Cubic Cs4NBr from first principles

Cs4NBr was modelled from H4NBr (P-43m) by replacing H by Cs.

Method
VASP relaxed the cell in PBEsol, with PBE PAW potentials (N, Br, Cs_sv), a 520 eV cutoff, Gaussian smearing of 0.02 eV. A copy was also relaxed with the machine-learned potential PET-OMat-S.

Computing times, on virtual CPUs of a shared server
Method | k-points | One run
PBEsol (VASP) | 3×3×3 | not given
HSE06 (PySCF) | 2×2×2 | 1.9 h on 1 CPU
PET-OMat-S | n/a | under 1 s on 1 CPU
One run is the wall time to compute the 6-atom cell from scratch, at fixed geometry with those k-points, plus any analysis of its bands, orbitals and charges, which differs between methods.

An atom moved by 0.8 Å as the cell relaxed, so its bonds may not be those that it was built with. The formation energy's elemental references include the Br2 molecule.

Structure
The crystal is cubic (P-43m). Its primitive cell in POSCAR format:
Cs4NBr
1.0
7.3485 0 0
0 7.3485 0
0 0 7.3485
Cs N Br
4 1 1
Direct
0.2158 0.2158 0.7842
0.2158 0.7842 0.2158
0.7842 0.2158 0.2158
0.7842 0.7842 0.7842
0 0 0
0.5 0.5 0.5

Stability
At 0 K, PBEsol finds a vibration that is very soft or unstable.

Properties
Property | Method and value
Formation energy (eV/atom) | PBEsol gives −0.188, PET-OMat-S gives −0.224
Volume per atom (Å³) | PBEsol gives 66.14, PET-OMat-S gives 72.05
Highest TO phonon at Γ (cm⁻¹) | PBEsol gives 224, PET-OMat-S gives 193

It has no band gap in PBEsol. Local-orbital revPBE in the program SIESTA disagrees on the formation energy, giving −0.354 eV/atom.